Relaxed structures from a DFT study of Fe on Al's site in Al2O3 (R-3c)

They can include metastable forms and reference structures, such as a clean host or a free molecule. Learned potentials proposed many of the starting structures, and made any amorphous part.

A periodic cell (Al75FeO114, charge -3, atomic moments summing to 2.1 μB), relaxed in r2SCAN:
190
Lattice="7.1392 9.6176 4.3319 11.8987 -1.3739 -4.3319 -4.7595 10.9915 -4.3319" pbc="T T T"
O 8.007 7.848 -7.584
O 5.171 9.753 -7.582
O 8.233 11.248 -7.587
Fe 7.134 9.611 -7.185
Al 7.134 6.936 -6.229
Al 4.818 10.963 -6.227
Al 9.464 10.957 -6.233
O 8.797 4.214 -5.407
O 6.215 5.491 -5.413
O 10.983 5.49 -5.414
O 8.801 6.729 -5.393
O 4.015 6.752 -5.405
O 11.182 8.345 -5.406
O 1.643 8.351 -5.414
O 3.805 9.622 -5.392
O 1.63 10.883 -5.407
O 11.174 10.88 -5.413
O 4.027 12.481 -5.413
O 8.807 12.502 -5.394
O 6.218 13.755 -5.405
O 10.988 13.755 -5.406
O 8.79 15.01 -5.415
O 6.371 8.278 -5.318
O 8.683 9.624 -5.32
O 6.361 10.952 -5.317
Al 7.141 4.133 -4.58
Al 11.902 4.13 -4.573
Al 0.005 8.234 -4.573
Al 4.755 8.243 -4.553
Al 9.521 8.242 -4.554
Al 2.387 12.358 -4.58
Al 7.14 12.369 -4.553
Al 11.887 12.361 -4.58
Al 9.509 16.486 -4.573
Al 7.139 9.618 -4.243
Al 11.883 1.409 -4.071
Al 4.759 5.499 -4.09
Al 9.517 5.498 -4.089
Al -2.341 9.611 -4.072
Al 2.381 9.618 -4.089
Al 11.894 9.616 -4.09
Al 4.761 13.737 -4.089
Al 9.518 13.737 -4.089
Al 11.875 17.832 -4.07
O 5.678 4.121 -3.253
O 3.106 5.387 -3.251
O 7.859 5.387 -3.254
O 12.818 8.24 -3.251
O 3.114 11.108 -3.253
O 12.628 11.101 -3.253
O 10.441 12.357 -3.253
O 3.108 13.63 -3.253
O 5.491 15.225 -3.251
O 7.955 0.066 -3.246
O 10.225 1.283 -3.237
O 7.857 2.876 -3.25
O 12.63 2.904 -3.248
O 10.435 4.129 -3.24
O 12.627 5.4 -3.249
O 0.743 6.972 -3.249
O 5.463 6.955 -3.212
O 10.257 6.974 -3.248
O -1.421 8.216 -3.247
O 3.29 8.238 -3.248
O 8.071 8.243 -3.248
O 0.738 9.506 -3.239
O 5.482 9.497 -3.247
O 10.282 9.498 -3.212
O -1.624 11.11 -3.238
O 7.862 11.112 -3.247
O 0.94 12.365 -3.249
O 5.67 12.401 -3.211
O 7.868 13.64 -3.249
O 12.617 13.611 -3.25
O -1.546 13.681 -3.242
O 15.002 15.101 -3.246
O 10.243 15.216 -3.24
O 8.046 16.48 -3.249
O 12.814 16.459 -3.237
O 10.206 17.73 -3.247
Al 9.509 2.745 -2.397
Al 14.291 2.734 -2.407
Al 4.752 2.756 -2.408
Al -2.401 6.865 -2.407
Al 2.388 6.872 -2.401
Al 7.135 6.897 -2.411
Al 11.891 6.876 -2.401
Al 0.001 10.999 -2.397
Al 4.783 10.981 -2.411
Al 9.496 10.975 -2.41
Al 14.273 10.981 -2.408
Al 2.39 15.114 -2.409
Al 7.137 15.104 -2.401
Al 11.904 15.107 -2.397
Al 9.525 19.255 -2.407
Al 4.739 -0.01 -1.926
Al 2.374 4.124 -1.941
Al 7.14 4.135 -1.933
Al 11.901 4.125 -1.927
Al 0 8.238 -1.927
Al 14.278 8.237 -1.941
Al 4.781 8.258 -1.916
Al 9.494 8.255 -1.916
Al 7.14 12.338 -1.916
Al 2.39 12.356 -1.933
Al 11.885 12.36 -1.934
Al 16.674 12.353 -1.926
Al 0.001 16.508 -1.925
Al 4.764 16.489 -1.941
Al 9.514 16.489 -1.926
O 4.054 1.503 -1.083
O 1.47 2.764 -1.118
O 6.229 2.753 -1.087
O -0.725 4.031 -1.075
O 4.04 4.027 -1.097
O 8.788 4.01 -1.086
O 1.657 5.613 -1.083
O 6.411 5.599 -1.082
O 11.173 5.604 -1.083
O 15.908 5.599 -1.074
O 8.608 6.835 -1.122
O 3.833 6.878 -1.078
O 13.346 6.872 -1.083
O 1.646 8.13 -1.083
O 6.415 8.123 -1.083
O 11.163 8.125 -1.077
O 15.909 8.134 -1.116
O 3.994 9.735 -1.121
O 8.794 9.738 -1.083
O 13.527 9.73 -1.099
O 1.457 10.992 -1.086
O 6.206 10.991 -1.083
O 10.982 10.996 -1.082
O 15.708 11.004 -1.084
O 4.022 12.256 -1.081
O 8.812 12.282 -1.121
O 13.536 12.263 -1.086
O 1.649 13.835 -1.087
O 6.419 13.849 -1.078
O 11.17 13.85 -1.086
O 3.846 15.093 -1.1
O 8.597 15.118 -1.083
O 1.653 16.345 -1.084
O 6.412 16.366 -1.084
O 4.038 17.953 -1.118
O 6.233 19.22 -1.074
Al 2.434 1.448 -0.202
Al 4.763 5.508 -0.239
Al 9.519 5.499 -0.246
Al 2.381 9.615 -0.245
Al 11.884 9.615 -0.239
Al 16.563 9.63 -0.199
Al 4.768 13.729 -0.24
Al 9.515 13.739 -0.245
Al 2.417 17.774 -0.2
Al 7.138 9.618 -0.053
Al 4.804 2.767 0.239
Al 2.384 6.874 0.246
Al 7.144 6.874 0.225
Al 11.891 6.872 0.247
Al 4.76 10.983 0.226
Al 9.51 10.994 0.226
Al 14.235 11.023 0.238
Al 2.372 15.062 0.238
Al 7.139 15.106 0.247
O 7.911 8.286 0.993
O 5.599 9.613 0.994
O 7.904 10.953 0.994
O 5.51 4.246 1.079
O 3.302 5.497 1.084
O 8.065 5.478 1.066
O 5.483 6.751 1.079
O 10.252 6.754 1.078
O 3.103 8.352 1.078
O 12.624 8.355 1.084
O 10.447 9.617 1.08
O 3.09 10.884 1.067
O 12.603 10.894 1.078
O 5.484 12.483 1.08
O 10.26 12.489 1.067
O 3.301 13.712 1.078
O 8.061 13.746 1.078
O 5.489 14.999 1.084
Al 4.815 8.297 1.899
Al 9.442 8.264 1.899
Al 7.157 12.29 1.9
O 6.184 8.138 3.244
O 8.894 9.528 3.247
O 6.337 11.183 3.248
Al 7.137 9.616 3.582

A periodic cell (Al75FeO114, charge -2, atomic moments summing to 2.9 μB), relaxed in r2SCAN:
190
Lattice="7.1392 9.6176 4.3319 11.8987 -1.3739 -4.3319 -4.7595 10.9915 -4.3319" pbc="T T T"
O 7.969 7.898 -7.627
O 5.235 9.759 -7.627
O 8.213 11.197 -7.627
Fe 7.139 9.618 -6.981
Al 7.14 6.946 -6.256
Al 4.824 10.954 -6.256
Al 9.453 10.955 -6.256
O 8.794 4.22 -5.405
O 6.215 5.496 -5.416
O 10.981 5.489 -5.415
O 8.801 6.743 -5.4
O 4.015 6.753 -5.402
O 11.182 8.345 -5.402
O 1.642 8.355 -5.415
O 3.817 9.616 -5.4
O 1.636 10.883 -5.405
O 11.171 10.879 -5.416
O 4.031 12.48 -5.416
O 8.798 12.496 -5.4
O 6.219 13.756 -5.402
O 10.986 13.751 -5.405
O 8.793 15.011 -5.415
O 6.379 8.268 -5.291
O 8.688 9.635 -5.291
O 6.349 10.951 -5.291
Al 7.138 4.135 -4.58
Al 11.899 4.124 -4.569
Al 0 8.243 -4.569
Al 4.755 8.243 -4.553
Al 9.522 8.241 -4.553
Al 2.391 12.361 -4.58
Al 7.14 12.37 -4.553
Al 11.888 12.359 -4.58
Al 9.517 16.488 -4.569
Al 7.139 9.618 -4.206
Al 11.896 1.375 -4.075
Al 4.763 5.501 -4.092
Al 9.517 5.496 -4.094
Al -2.378 9.62 -4.075
Al 2.38 9.62 -4.094
Al 11.892 9.619 -4.092
Al 4.761 13.734 -4.092
Al 9.52 13.739 -4.094
Al 11.899 17.86 -4.075
O 10.24 1.279 -3.251
O 12.629 2.893 -3.253
O 5.68 4.123 -3.25
O -1.431 8.226 -3.253
O -1.634 11.102 -3.251
O 12.627 11.102 -3.25
O 3.109 13.629 -3.25
O 12.81 16.474 -3.25
O 10.218 17.736 -3.254
O 7.98 0.053 -3.244
O 7.861 2.875 -3.249
O 10.436 4.126 -3.244
O 3.107 5.387 -3.249
O 7.865 5.391 -3.244
O 12.628 5.396 -3.249
O 0.738 6.975 -3.249
O 5.462 6.956 -3.198
O 10.252 6.973 -3.241
O 3.291 8.245 -3.241
O 8.071 8.245 -3.222
O 12.82 8.242 -3.249
O 0.733 9.509 -3.244
O 5.484 9.498 -3.222
O 10.283 9.497 -3.198
O 3.115 11.103 -3.244
O 7.862 11.112 -3.222
O 0.938 12.364 -3.249
O 5.672 12.402 -3.198
O 10.437 12.361 -3.244
O 7.873 13.637 -3.241
O 12.618 13.615 -3.25
O -1.566 13.672 -3.244
O 15.002 15.13 -3.245
O 5.49 15.226 -3.249
O 10.247 15.22 -3.244
O 8.05 16.483 -3.249
Al 9.515 2.738 -2.402
Al 14.287 2.73 -2.412
Al 4.756 2.755 -2.405
Al -2.401 6.872 -2.412
Al 2.381 6.873 -2.403
Al 7.136 6.885 -2.41
Al 11.895 6.87 -2.403
Al -0.008 11.001 -2.402
Al 4.774 10.988 -2.41
Al 9.507 10.982 -2.41
Al 14.274 10.986 -2.405
Al 2.387 15.113 -2.405
Al 7.141 15.111 -2.403
Al 11.91 15.116 -2.402
Al 9.531 19.253 -2.412
Al 4.754 0.003 -1.922
Al 2.387 4.134 -1.935
Al 7.141 4.13 -1.93
Al 11.902 4.122 -1.927
Al -0.003 8.241 -1.927
Al 4.766 8.249 -1.922
Al 9.511 8.248 -1.921
Al 14.265 8.245 -1.935
Al 2.384 12.36 -1.93
Al 7.14 12.358 -1.921
Al 11.891 12.365 -1.93
Al 16.658 12.361 -1.922
Al 0.004 16.491 -1.922
Al 4.765 16.476 -1.935
Al 9.517 16.492 -1.927
O 4.036 1.496 -1.087
O 1.472 2.776 -1.129
O 6.224 2.751 -1.084
O -0.729 4.016 -1.082
O 4.044 4.027 -1.096
O 8.788 4.014 -1.083
O 1.654 5.614 -1.084
O 6.416 5.609 -1.075
O 11.171 5.606 -1.084
O 15.924 5.605 -1.082
O 3.834 6.875 -1.074
O 8.599 6.869 -1.073
O 13.349 6.87 -1.084
O 1.648 8.133 -1.084
O 6.411 8.132 -1.065
O 11.167 8.127 -1.073
O 15.898 8.132 -1.129
O 4.028 9.728 -1.073
O 8.79 9.731 -1.065
O 13.529 9.734 -1.096
O 1.461 10.992 -1.083
O 6.215 10.992 -1.065
O 10.973 10.997 -1.075
O 15.724 10.992 -1.087
O 4.028 12.249 -1.075
O 8.789 12.258 -1.073
O 13.543 12.259 -1.084
O 1.649 13.844 -1.084
O 11.167 13.848 -1.083
O 6.416 13.852 -1.073
O 3.844 15.094 -1.096
O 8.598 15.116 -1.084
O 1.656 16.366 -1.087
O 6.414 16.371 -1.084
O 4.047 17.947 -1.13
O 6.221 19.233 -1.082
Al 2.39 1.415 -0.228
Al 4.763 5.503 -0.238
Al 9.522 5.495 -0.243
Al 2.377 9.616 -0.243
Al 7.139 9.618 -0.225
Al 11.89 9.618 -0.238
Al 16.617 9.607 -0.228
Al 4.763 13.733 -0.238
Al 9.518 13.743 -0.243
Al 2.409 17.832 -0.228
Al 4.786 2.757 0.243
Al 2.38 6.869 0.242
Al 7.142 6.871 0.245
Al 11.899 6.871 0.242
Al 4.758 10.989 0.245
Al 9.517 10.994 0.245
Al 14.257 11.011 0.243
Al 2.373 15.086 0.243
Al 7.137 15.114 0.242
O 5.507 4.246 1.079
O 3.306 5.499 1.085
O 8.064 5.489 1.075
O 5.488 6.765 1.089
O 10.254 6.756 1.074
O 3.102 8.351 1.074
O 7.867 8.355 1.09
O 12.623 8.358 1.085
O 5.681 9.619 1.091
O 10.435 9.616 1.089
O 3.1 10.881 1.075
O 7.868 10.88 1.091
O 12.607 10.891 1.079
O 5.493 12.474 1.089
O 10.252 12.484 1.075
O 3.303 13.718 1.079
O 8.06 13.748 1.074
O 5.488 14.997 1.085
Al 9.515 8.235 1.938
Al 4.753 8.252 1.938
Al 7.149 12.368 1.938
Al 7.139 9.618 2.439
O 6.215 8.236 3.258
O 8.797 9.509 3.258
O 6.404 11.109 3.258

A periodic cell (Al75FeO114, atomic moments summing to 4.8 μB), relaxed in r2SCAN:
190
Lattice="7.1392 9.6176 4.3319 11.8987 -1.3739 -4.3319 -4.7595 10.9915 -4.3319" pbc="T T T"
O 7.913 8.051 -7.603
O 5.396 9.731 -7.603
O 8.109 11.071 -7.603
Fe 7.139 9.617 -6.817
Al 7.138 6.854 -6.247
Al 4.746 11 -6.247
Al 9.533 10.998 -6.247
O 8.79 4.232 -5.415
O 6.214 5.486 -5.413
O 10.978 5.497 -5.417
O 4.028 6.756 -5.414
O 8.793 6.757 -5.415
O 6.41 8.309 -5.366
O 1.651 8.354 -5.417
O 11.173 8.354 -5.414
O 3.835 9.615 -5.415
O 8.637 9.639 -5.366
O 1.65 10.881 -5.415
O 6.371 10.904 -5.366
O 11.18 10.882 -5.413
O 4.024 12.484 -5.413
O 8.79 12.48 -5.415
O 6.217 13.743 -5.414
O 10.978 13.74 -5.415
O 8.789 15.002 -5.417
Al 7.139 4.12 -4.571
Al 11.9 4.131 -4.574
Al 0.007 8.238 -4.574
Al 4.753 8.24 -4.561
Al 9.526 8.24 -4.561
Al 2.378 12.367 -4.571
Al 7.139 12.373 -4.561
Al 11.901 12.367 -4.571
Al 9.511 16.484 -4.574
Al 11.892 1.4 -4.107
Al 4.759 5.494 -4.089
Al 9.518 5.495 -4.092
Al -2.353 9.61 -4.107
Al 2.38 9.619 -4.092
Al 7.139 9.618 -4.101
Al 11.9 9.618 -4.089
Al 4.759 13.741 -4.089
Al 9.52 13.739 -4.092
Al 11.879 17.842 -4.107
O 12.628 2.87 -3.254
O 10.44 4.122 -3.25
O 7.867 5.386 -3.25
O 12.627 5.388 -3.25
O 0.733 6.979 -3.25
O -1.449 8.238 -3.254
O 0.73 9.507 -3.251
O 3.111 11.103 -3.25
O 10.44 12.364 -3.25
O 10.248 15.224 -3.251
O 8.058 16.485 -3.25
O 10.239 17.745 -3.254
O 8.042 0.013 -3.246
O 10.249 1.26 -3.247
O 7.867 2.861 -3.249
O 5.682 4.121 -3.248
O 3.108 5.385 -3.249
O 5.481 6.974 -3.236
O 10.248 6.978 -3.247
O 3.299 8.245 -3.247
O 8.066 8.244 -3.241
O 12.82 8.243 -3.249
O 5.487 9.502 -3.241
O 10.258 9.503 -3.236
O -1.653 11.103 -3.247
O 7.865 11.106 -3.241
O 12.629 11.103 -3.249
O 0.924 12.365 -3.249
O 5.679 12.376 -3.236
O -1.63 13.638 -3.247
O 3.108 13.628 -3.248
O 7.871 13.63 -3.247
O 12.626 13.626 -3.249
O 5.489 15.225 -3.249
O 15.006 15.202 -3.247
O 12.822 16.489 -3.247
Al 9.518 2.749 -2.406
Al 14.279 2.75 -2.409
Al 4.759 2.75 -2.407
Al -2.378 6.868 -2.409
Al 2.381 6.871 -2.406
Al 7.138 6.872 -2.407
Al 11.897 6.87 -2.406
Al 0.001 10.992 -2.406
Al 4.762 10.991 -2.407
Al 9.517 10.989 -2.407
Al 14.277 10.99 -2.407
Al 2.382 15.112 -2.407
Al 7.14 15.112 -2.407
Al 11.898 15.112 -2.406
Al 9.517 19.235 -2.409
Al 4.762 0.001 -1.928
Al 2.382 4.127 -1.93
Al 7.14 4.124 -1.925
Al 11.898 4.123 -1.928
Al 0.001 8.244 -1.928
Al 4.76 8.245 -1.921
Al 9.518 8.243 -1.921
Al 14.273 8.243 -1.93
Al 2.382 12.363 -1.925
Al 7.14 12.365 -1.921
Al 11.896 12.365 -1.925
Al 16.656 12.367 -1.928
Al 0 16.485 -1.928
Al 4.763 16.483 -1.93
Al 9.518 16.486 -1.928
O 4.036 1.487 -1.084
O 1.461 2.756 -1.095
O 6.218 2.75 -1.083
O -0.729 4.016 -1.085
O 4.032 4.013 -1.085
O 8.79 4.012 -1.083
O 1.651 5.61 -1.085
O 6.411 5.607 -1.081
O 11.17 5.606 -1.085
O 15.925 5.604 -1.085
O 3.837 6.871 -1.081
O 8.597 6.869 -1.08
O 13.354 6.869 -1.085
O 1.65 8.133 -1.085
O 6.411 8.132 -1.079
O 11.17 8.131 -1.081
O 15.92 8.131 -1.095
O 4.03 9.729 -1.08
O 8.79 9.729 -1.079
O 13.546 9.729 -1.085
O 1.459 10.99 -1.083
O 6.217 10.991 -1.079
O 10.976 10.992 -1.081
O 15.732 10.995 -1.084
O 4.03 12.253 -1.081
O 8.791 12.254 -1.08
O 13.547 12.254 -1.083
O 1.653 13.849 -1.083
O 11.168 13.85 -1.083
O 6.412 13.851 -1.081
O 3.839 15.11 -1.085
O 8.598 15.113 -1.085
O 1.65 16.37 -1.084
O 6.413 16.374 -1.085
O 4.037 17.965 -1.095
O 6.222 19.233 -1.086
Al 2.394 1.389 -0.248
Al 4.76 5.498 -0.242
Al 9.52 5.496 -0.242
Al 2.38 9.617 -0.242
Al 7.139 9.617 -0.24
Al 11.897 9.617 -0.242
Al 16.638 9.622 -0.248
Al 4.761 13.738 -0.242
Al 9.519 13.74 -0.242
Al 2.386 17.842 -0.248
Al 4.769 2.753 0.241
Al 2.379 6.871 0.24
Al 7.139 6.869 0.241
Al 11.898 6.869 0.24
Al 4.759 10.992 0.241
Al 9.52 10.992 0.241
Al 14.27 10.997 0.241
Al 2.379 15.103 0.241
Al 7.14 15.113 0.24
O 5.493 4.236 1.082
O 3.303 5.498 1.083
O 8.062 5.495 1.082
O 5.489 6.761 1.085
O 10.249 6.757 1.08
O 3.107 8.354 1.08
O 7.868 8.354 1.085
O 12.626 8.354 1.082
O 5.681 9.618 1.085
O 10.439 9.617 1.085
O 3.108 10.88 1.082
O 7.869 10.88 1.085
O 12.623 10.882 1.082
O 5.49 12.475 1.085
O 10.249 12.478 1.082
O 3.303 13.734 1.082
O 8.061 13.741 1.08
O 5.49 15 1.082
Al 4.757 8.246 1.92
Al 9.519 8.24 1.92
Al 7.143 12.367 1.921
Al 7.139 9.617 2.406
O 6.22 8.243 3.257
O 8.79 9.508 3.258
O 6.409 11.101 3.257

A periodic cell (Al75FeO114, charge +2, atomic moments summing to 2.9 μB), relaxed in r2SCAN:
190
Lattice="7.1392 9.6176 4.3319 11.8987 -1.3739 -4.3319 -4.7595 10.9915 -4.3319" pbc="T T T"
O 7.873 8.202 -7.538
O 5.548 9.691 -7.538
O 8 10.961 -7.538
Fe 7.14 9.618 -6.671
Al 7.137 6.814 -6.258
Al 4.714 11.023 -6.257
Al 9.57 11.017 -6.258
O 8.785 4.246 -5.426
O 6.215 5.489 -5.416
O 10.972 5.503 -5.42
O 4.039 6.763 -5.423
O 8.782 6.773 -5.43
O 1.661 8.357 -5.419
O 6.439 8.351 -5.41
O 11.163 8.359 -5.423
O 3.856 9.619 -5.43
O 8.587 9.644 -5.41
O 1.665 10.879 -5.426
O 6.394 10.858 -5.41
O 11.178 10.881 -5.416
O 4.027 12.483 -5.415
O 8.783 12.462 -5.43
O 6.219 13.731 -5.423
O 10.97 13.728 -5.426
O 8.788 14.994 -5.419
Al 7.14 4.114 -4.57
Al 11.9 4.132 -4.58
Al 0.009 8.239 -4.58
Al 4.717 8.244 -4.552
Al 9.541 8.206 -4.552
Al 2.374 12.37 -4.57
Al 7.162 12.403 -4.553
Al 11.907 12.369 -4.57
Al 9.511 16.483 -4.58
Al 11.865 1.406 -4.123
Al 4.758 5.491 -4.092
Al 9.518 5.482 -4.092
Al -2.334 9.632 -4.123
Al 2.369 9.627 -4.092
Al 11.905 9.618 -4.092
Al 4.758 13.744 -4.092
Al 9.533 13.745 -4.092
Al 11.89 17.815 -4.123
Al 7.14 9.618 -3.996
O 8.09 -0.02 -3.264
O 12.621 2.847 -3.254
O 7.871 2.853 -3.253
O 5.684 4.124 -3.251
O 10.442 4.114 -3.256
O 3.111 5.387 -3.252
O 7.87 5.383 -3.255
O 12.626 5.379 -3.253
O 0.727 6.986 -3.253
O 5.498 6.995 -3.271
O 10.245 6.974 -3.252
O 8.063 8.237 -3.252
O 12.819 8.244 -3.252
O -1.464 8.257 -3.254
O 3.299 8.251 -3.252
O 0.723 9.51 -3.256
O 5.483 9.509 -3.252
O 10.233 9.507 -3.271
O 3.108 11.104 -3.255
O 7.875 11.107 -3.252
O 12.627 11.104 -3.251
O 0.917 12.367 -3.253
O 5.69 12.352 -3.271
O 10.443 12.367 -3.255
O -1.682 13.615 -3.264
O 3.11 13.626 -3.251
O 7.877 13.628 -3.252
O 12.633 13.633 -3.253
O 5.491 15.222 -3.252
O 10.255 15.229 -3.256
O 15.013 15.259 -3.264
O 8.068 16.488 -3.253
O 10.263 17.75 -3.254
O 10.242 1.242 -3.248
O -1.664 11.12 -3.248
O 12.843 16.492 -3.248
Al 4.766 2.75 -2.415
Al 9.516 2.757 -2.407
Al 14.269 2.758 -2.415
Al -2.365 6.873 -2.415
Al 2.377 6.869 -2.409
Al 7.14 6.858 -2.401
Al 11.902 6.867 -2.409
Al 0.011 10.991 -2.407
Al 4.75 10.998 -2.401
Al 9.53 10.997 -2.401
Al 14.275 10.995 -2.415
Al 2.38 15.108 -2.415
Al 7.141 15.117 -2.409
Al 11.894 15.105 -2.407
Al 9.516 19.222 -2.415
Al 4.776 -0.003 -1.943
Al 2.38 4.124 -1.927
Al 7.14 4.121 -1.925
Al 11.896 4.124 -1.93
Al 0.005 8.247 -1.93
Al 4.756 8.245 -1.912
Al 9.522 8.24 -1.912
Al 14.278 8.243 -1.927
Al 2.38 12.366 -1.925
Al 7.143 12.369 -1.912
Al 11.901 12.366 -1.925
Al 16.654 12.381 -1.943
Al -0.01 16.476 -1.943
Al 4.762 16.487 -1.928
Al 9.52 16.483 -1.93
O 4.051 1.482 -1.095
O 1.448 2.732 -1.068
O 6.22 2.75 -1.086
O -0.734 4.012 -1.09
O 4.027 4.004 -1.082
O 8.793 4.01 -1.086
O 1.649 5.606 -1.087
O 6.409 5.608 -1.089
O 11.171 5.608 -1.086
O 15.932 5.601 -1.09
O 3.839 6.869 -1.089
O 8.596 6.869 -1.083
O 13.36 6.868 -1.087
O 1.652 8.133 -1.086
O 6.412 8.134 -1.088
O 11.172 8.133 -1.089
O 15.95 8.131 -1.068
O 4.031 9.731 -1.083
O 8.789 9.729 -1.088
O 13.559 9.729 -1.082
O 1.458 10.99 -1.086
O 6.219 10.99 -1.088
O 10.978 10.989 -1.089
O 15.731 11.01 -1.095
O 4.034 12.256 -1.089
O 8.793 12.253 -1.083
O 13.548 12.255 -1.086
O 1.653 13.849 -1.086
O 6.41 13.852 -1.089
O 11.17 13.852 -1.086
O 3.835 15.121 -1.083
O 8.598 15.113 -1.086
O 1.639 16.361 -1.095
O 6.411 16.379 -1.087
O 4.023 17.99 -1.068
O 6.222 19.24 -1.09
Al 2.427 1.375 -0.292
Al 16.635 9.657 -0.291
Al 2.359 17.821 -0.292
Al 4.758 5.494 -0.25
Al 9.521 5.495 -0.243
Al 2.379 9.618 -0.242
Al 7.14 9.618 -0.242
Al 11.903 9.617 -0.25
Al 4.76 13.743 -0.25
Al 9.521 13.741 -0.242
Al 4.767 2.752 0.233
Al 2.379 6.871 0.237
Al 7.141 6.868 0.239
Al 11.9 6.867 0.236
Al 4.759 10.992 0.24
Al 9.521 10.993 0.24
Al 14.273 10.995 0.233
Al 2.381 15.106 0.232
Al 7.142 15.115 0.237
O 5.484 4.23 1.077
O 3.299 5.495 1.076
O 8.062 5.498 1.087
O 5.491 6.757 1.08
O 10.248 6.757 1.084
O 3.109 8.356 1.084
O 7.868 8.356 1.087
O 12.632 8.353 1.076
O 5.684 9.618 1.087
O 10.442 9.62 1.081
O 3.112 10.879 1.087
O 7.869 10.879 1.087
O 12.634 10.877 1.077
O 5.488 12.476 1.081
O 10.247 12.476 1.087
O 3.302 13.746 1.077
O 8.063 13.739 1.084
O 5.49 15.006 1.076
Al 4.759 8.24 1.905
Al 9.524 8.244 1.905
Al 7.138 12.369 1.905
Al 7.14 9.618 2.4
O 6.228 8.241 3.265
O 8.788 9.516 3.265
O 6.404 11.096 3.265

A periodic cell (Al31FeO48, charge +1, net moment 2 μB), relaxed in HSE06:
80
Lattice="-4.7595 -8.2436 0 -9.5189 0 0 -4.7595 -2.7479 -8.6638" pbc="T T T"
Al -14.275 -8.243 -8.429
Al -9.534 -8.236 -8.435
Al -11.876 -4.114 -8.435
Al -7.138 -4.138 -8.43
O -13.346 -9.624 -7.59
O -8.622 -9.64 -7.553
O -15.94 -8.362 -7.592
O -11.171 -8.366 -7.58
O -8.793 -6.764 -7.584
O -13.546 -6.741 -7.592
O -10.975 -5.492 -7.585
O -6.204 -5.495 -7.579
O -13.547 -4.198 -7.559
O -8.784 -4.237 -7.584
O -6.393 -2.65 -7.559
O -11.173 -2.628 -7.581
Al -11.892 -6.867 -6.745
Al -7.143 -6.869 -6.745
Al -9.515 -2.756 -6.743
Fe -4.753 -2.747 -6.67
Al -16.629 -9.603 -6.261
Al -11.926 -9.606 -6.267
Al -14.276 -5.526 -6.263
Al -9.516 -5.497 -6.26
O -10.248 -9.757 -5.425
O -14.999 -9.733 -5.417
O -12.628 -8.129 -5.42
O -7.867 -8.138 -5.422
O -15.202 -6.875 -5.419
O -10.439 -6.874 -5.42
O -12.629 -5.606 -5.422
O -7.862 -5.609 -5.42
O -10.248 -4.011 -5.42
O -5.468 -4 -5.419
O -12.832 -2.737 -5.417
O -8.056 -2.748 -5.421
Al -14.276 -8.245 -4.569
Al -9.5 -8.222 -4.566
Al -11.884 -4.148 -4.565
Al -7.166 -4.12 -4.566
Al -11.897 -6.88 -4.093
Al -7.128 -6.867 -4.092
Al -9.525 -2.744 -4.091
Al -4.756 -2.752 -4.019
O -10.965 -8.257 -3.266
O -8.78 -6.983 -3.252
O -11.172 -5.391 -3.251
O -6.404 -5.372 -3.265
O -8.597 -4.117 -3.251
O -11.18 -2.863 -3.262
O -4.022 -1.259 -3.251
O -6.213 -8.243 -3.25
O -13.546 -6.984 -3.25
O -3.833 -4.132 -3.248
O -6.414 -2.859 -3.248
O -8.79 -1.262 -3.25
Al -9.516 -5.498 -2.417
Al -4.761 -5.506 -2.41
Al -7.141 -1.369 -2.412
Al -2.369 -1.375 -2.409
Al -14.275 -8.244 -1.925
Al -9.507 -8.246 -1.921
Al -11.902 -4.13 -1.92
Al -7.14 -4.115 -1.92
O -12.622 -8.353 -1.08
O -7.856 -8.359 -1.075
O -10.235 -6.761 -1.091
O -5.489 -6.761 -1.08
O -12.825 -5.509 -1.072
O -8.062 -5.488 -1.089
O -10.251 -4.243 -1.089
O -5.487 -4.236 -1.087
O -7.871 -2.626 -1.074
O -3.105 -2.641 -1.085
O -10.437 -1.377 -1.083
O -5.678 -1.374 -1.088
Al -11.874 -6.876 -0.268
Al -7.144 -6.856 -0.264
Al -9.531 -2.761 -0.267
Al -4.756 -2.75 -0.243
